Relaxed structures: Pd6AgBi

In Pd6AgBi, a fraction x of the Pd atoms was replaced by Ni. Every composition used one cell of 8 atoms with 6 of these sites, and the atoms and the lattice relaxed.

Pd6AgBi (P4/mmm), relaxed in PBEsol (our DFT code):
{"group": "P4/mmm", "cell": {"a": 5.595, "c": 4.058}, "sites": [["Ag", "1b", 0, 0, 0.5], ["Bi", "1d", 0.5, 0.5, 0.5], ["Pd", "2e", 0, 0.5, 0.5], ["Pd", "4j", 0.2463, 0.2463, 0]]}

Pd6AgBi (P4/mmm), relaxed in SOGGA (VASP):
{"group": "P4/mmm", "cell": {"a": 5.572, "c": 4.039}, "sites": [["Ag", "1b", 0, 0, 0.5], ["Bi", "1d", 0.5, 0.5, 0.5], ["Pd", "2e", 0, 0.5, 0.5], ["Pd", "4j", 0.2463, 0.2463, 0]]}

Pd6AgBi (P4/mmm), relaxed in LDA (VASP):
{"group": "P4/mmm", "cell": {"a": 5.549, "c": 4.028}, "sites": [["Ag", "1b", 0, 0, 0.5], ["Bi", "1d", 0.5, 0.5, 0.5], ["Pd", "2e", 0, 0.5, 0.5], ["Pd", "4j", 0.2458, 0.2458, 0]]}

Pd6AgBi (P4/mmm), relaxed in r2SCAN+rVV10 (our DFT code):
{"group": "P4/mmm", "cell": {"a": 5.617, "c": 4.071}, "sites": [["Ag", "1b", 0, 0, 0.5], ["Bi", "1d", 0.5, 0.5, 0.5], ["Pd", "2e", 0, 0.5, 0.5], ["Pd", "4j", 0.2468, 0.2468, 0]]}

Pd6AgBi (P4/mmm), relaxed in HSE06 (our DFT code):
{"group": "P4/mmm", "cell": {"a": 5.65, "c": 4.088}, "sites": [["Ag", "1b", 0, 0, 0.5], ["Bi", "1d", 0.5, 0.5, 0.5], ["Pd", "2e", 0, 0.5, 0.5], ["Pd", "4j", 0.2493, 0.2493, 0]]}

Ni2Pd4AgBi (P4/mmm), spin-polarized, relaxed in PBEsol (our DFT code):
{"group": "P4/mmm", "cell": {"a": 5.5, "c": 3.942}, "sites": [["Ag", "1b", 0, 0, 0.5], ["Bi", "1d", 0.5, 0.5, 0.5], ["Ni", "2e", 0, 0.5, 0.5], ["Pd", "4j", 0.2463, 0.2463, 0]]}

Ni2Pd4AgBi (P4/mmm), spin-polarized, relaxed in r2SCAN+rVV10 (our DFT code):
{"group": "P4/mmm", "cell": {"a": 5.566, "c": 3.902}, "sites": [["Ag", "1b", 0, 0, 0.5], ["Bi", "1d", 0.5, 0.5, 0.5], ["Ni", "2e", 0, 0.5, 0.5], ["Pd", "4j", 0.2467, 0.2467, 0]]}

Ni2Pd4AgBi (P4/mmm), spin-polarized, relaxed in HSE06 (our DFT code):
{"group": "P4/mmm", "cell": {"a": 5.724, "c": 3.836}, "sites": [["Ag", "1b", 0, 0, 0.5], ["Bi", "1d", 0.5, 0.5, 0.5], ["Ni", "2e", 0, 0.5, 0.5], ["Pd", "4j", 0.248, 0.248, 0]]}

Ni3Pd3AgBi (Amm2), spin-polarized, relaxed in PBEsol (our DFT code):
{"group": "Amm2", "cell": {"a": 3.918, "b": 7.816, "c": 7.504}, "sites": [["Ag", "2b", 0.5, 0, 0.0084], ["Bi", "2b", 0.5, 0, 0.4892], ["Ni", "2a", 0, 0, 0.2447], ["Ni", "4e", 0.5, 0.2491, 0.2507], ["Pd", "2a", 0, 0, 0.7524], ["Pd", "4d", 0, 0.2446, 0.002]]}

Ni3Pd3AgBi (Amm2), spin-polarized, relaxed in SOGGA (VASP):
{"group": "Amm2", "cell": {"a": 3.905, "b": 7.785, "c": 7.465}, "sites": [["Ag", "2b", 0.5, 0, 0.0086], ["Bi", "2b", 0.5, 0, 0.4892], ["Ni", "2a", 0, 0, 0.2448], ["Ni", "4e", 0.5, 0.2498, 0.2506], ["Pd", "2a", 0, 0, 0.7526], ["Pd", "4d", 0, 0.2447, 0.0018]]}

Ni3Pd3AgBi (Amm2), spin-polarized, relaxed in LDA (VASP) (doubtful):
{"group": "Amm2", "cell": {"a": 3.902, "b": 7.802, "c": 7.344}, "sites": [["Ag", "2b", 0.5, 0, 0.0096], ["Bi", "2b", 0.5, 0, 0.4872], ["Ni", "2a", 0, 0, 0.245], ["Ni", "4e", 0.5, 0.2489, 0.7507], ["Pd", "2a", 0, 0, 0.7522], ["Pd", "4d", 0, 0.2438, 0.0023]]}

Ni3Pd3AgBi (Amm2), spin-polarized, relaxed in r2SCAN+rVV10 (our DFT code):
{"group": "Amm2", "cell": {"a": 3.903, "b": 7.833, "c": 7.59}, "sites": [["Ag", "2b", 0.5, 0, 0.007], ["Bi", "2b", 0.5, 0, 0.4912], ["Ni", "2a", 0, 0, 0.2437], ["Ni", "4e", 0.5, 0.2457, 0.2509], ["Pd", "2a", 0, 0, 0.7526], ["Pd", "4d", 0, 0.245, 0.0019]]}

Ni3Pd3AgBi (Amm2), spin-polarized, relaxed in HSE06 (our DFT code) (doubtful):
{"group": "Amm2", "cell": {"a": 3.904, "b": 7.988, "c": 7.937}, "sites": [["Ag", "2b", 0.5, 0, 0.0046], ["Bi", "2b", 0.5, 0, 0.5013], ["Ni", "2a", 0, 0, 0.2371], ["Ni", "4e", 0.5, 0.246, 0.2519], ["Pd", "2a", 0, 0, 0.7539], ["Pd", "4d", 0, 0.2481, 0.9996]]}

Ni5PdAgBi (Amm2), spin-polarized, relaxed in r2SCAN (our DFT code):
{"group": "Amm2", "cell": {"a": 3.822, "b": 7.405, "c": 7.645}, "sites": [["Ag", "2b", 0.5, 0, 0.0056], ["Bi", "2b", 0.5, 0, 0.4922], ["Ni", "2a", 0, 0, 0.2412], ["Ni", "4d", 0, 0.2435, 0.0031], ["Ni", "4e", 0.5, 0.2458, 0.2499], ["Pd", "2a", 0, 0, 0.755]]}

Ni5PdAgBi (Amm2), spin-polarized, relaxed in PBEsol (our DFT code):
{"group": "Amm2", "cell": {"a": 3.82, "b": 7.308, "c": 7.586}, "sites": [["Ag", "2b", 0.5, 0, 0.0063], ["Bi", "2b", 0.5, 0, 0.4915], ["Ni", "2a", 0, 0, 0.2422], ["Ni", "4d", 0, 0.2446, 0.0026], ["Ni", "4e", 0.5, 0.2475, 0.2498], ["Pd", "2a", 0, 0, 0.7552]]}

Ni5PdAgBi (Amm2), spin-polarized, relaxed in r2SCAN+rVV10 (our DFT code):
{"group": "Amm2", "cell": {"a": 3.807, "b": 7.366, "c": 7.608}, "sites": [["Ag", "2b", 0.5, 0, 0.0058], ["Bi", "2b", 0.5, 0, 0.4921], ["Ni", "2a", 0, 0, 0.2415], ["Ni", "4d", 0, 0.2437, 0.0029], ["Ni", "4e", 0.5, 0.2461, 0.2499], ["Pd", "2a", 0, 0, 0.755]]}

Ni6AgBi (P4/mmm), spin-polarized, relaxed in PBEsol (our DFT code):
{"group": "P4/mmm", "cell": {"a": 5.2, "c": 3.739}, "sites": [["Ag", "1b", 0, 0, 0.5], ["Bi", "1d", 0.5, 0.5, 0.5], ["Ni", "2e", 0, 0.5, 0.5], ["Ni", "4j", 0.2438, 0.2438, 0]]}

Ni6AgBi (P4/mmm), spin-polarized, relaxed in SOGGA (VASP):
{"group": "P4/mmm", "cell": {"a": 5.181, "c": 3.725}, "sites": [["Ag", "1b", 0, 0, 0.5], ["Bi", "1d", 0.5, 0.5, 0.5], ["Ni", "2e", 0, 0.5, 0.5], ["Ni", "4j", 0.2438, 0.2438, 0]]}

Ni6AgBi (P4/mmm), spin-polarized, relaxed in LDA (VASP):
{"group": "P4/mmm", "cell": {"a": 5.143, "c": 3.714}, "sites": [["Ag", "1b", 0, 0, 0.5], ["Bi", "1d", 0.5, 0.5, 0.5], ["Ni", "2e", 0, 0.5, 0.5], ["Ni", "4j", 0.2432, 0.2432, 0]]}

Ni6AgBi (P4/mmm), spin-polarized, relaxed in r2SCAN+rVV10 (our DFT code):
{"group": "P4/mmm", "cell": {"a": 5.223, "c": 3.73}, "sites": [["Ag", "1b", 0, 0, 0.5], ["Bi", "1d", 0.5, 0.5, 0.5], ["Ni", "2e", 0, 0.5, 0.5], ["Ni", "4j", 0.2432, 0.2432, 0]]}

Ni6AgBi (P4/mmm), spin-polarized, relaxed in HSE06 (our DFT code) (doubtful):
{"group": "P4/mmm", "cell": {"a": 5.301, "c": 3.783}, "sites": [["Ag", "1b", 0, 0, 0.5], ["Bi", "1d", 0.5, 0.5, 0.5], ["Ni", "2e", 0, 0.5, 0.5], ["Ni", "4j", 0.247, 0.247, 0]]}
